Tl3Al3Se5Te (Cm)

Tl3Al3Se5Te was built from In3Ga3Se5Te (Cm; itself made from InSe by substitution) by replacing In by Tl, then replacing Ga by Al.

Structure relaxed by r2SCAN+D3(BJ) in our DFT code. Also run on that structure: the hybrid HSE06@PBE (GPAW). Relaxed separately: PBE+D3(BJ) (our DFT code).

Computing times, on virtual CPUs of a shared Intel Xeon (Granite Rapids) server
Method | k-points | One run
r2SCAN+D3(BJ) (our DFT code) | 6×3×6 | 2.7 min on 4 CPUs
r2SCAN+D3(BJ) (VASP) | 6×3×6 | not given
PBE+D3(BJ) (our DFT code) | 6×3×6 | 5 min on 1 CPU
r2SCAN+D4 (our DFT code) | 6×3×6 | 3.1 min on 2 CPUs
HSE06@PBE (GPAW) | 4×2×4 | not given
One run is the wall time to compute the 12-atom cell from scratch, at fixed geometry with those k-points, plus any analysis of its bands, orbitals and charges, which differs between methods.

Spin-orbit coupling is left out of the properties listed below, though the crystal holds Te and Tl.

data_Tl3Al3Se5Te
_symmetry_space_group_name_H-M 'Cm'
_symmetry_Int_Tables_number 8
_cell_length_a 20.421
_cell_length_b 3.957
_cell_length_c 9.614
_cell_angle_alpha 90
_cell_angle_beta 117.09
_cell_angle_gamma 90
loop_
_atom_site_label
_atom_site_fract_x
_atom_site_fract_y
_atom_site_fract_z
Al1 0.9989 0 0.0197
Al2 0.7564 0 0.1271
Al3 0.3337 0 0.6865
Se1 0.419 0 0.964
Se2 0.5499 0 0.6231
Se3 0.0788 0 0.2871
Se4 0.2177 0 0.9663
Se5 0.8836 0 0.2886
Tl1 0.0587 0 0.8239
Tl2 0.6747 0 0.2834
Tl3 0.3998 0 0.5028
Te1 0.7443 0 0.6389

Property | Method and value
Band gap (eV) | r2SCAN+D3(BJ) gives 1.16, HSE06@PBE gives 1.34, PBE+D3(BJ) gives 0.61
Formation energy (eV/atom) | r2SCAN+D3(BJ) gives −0.547, PBE+D3(BJ) gives −0.398
Volume per atom (Å³) | r2SCAN+D3(BJ) gives 28.82, PBE+D3(BJ) gives 28.42
Bulk modulus (GPa) | PBE+D3(BJ) gives 25

In r2SCAN+D3(BJ) the gap is direct; the valence edge is mainly Se p.

At 0 K, PBE+D3(BJ) finds no imaginary vibration at the zone centre.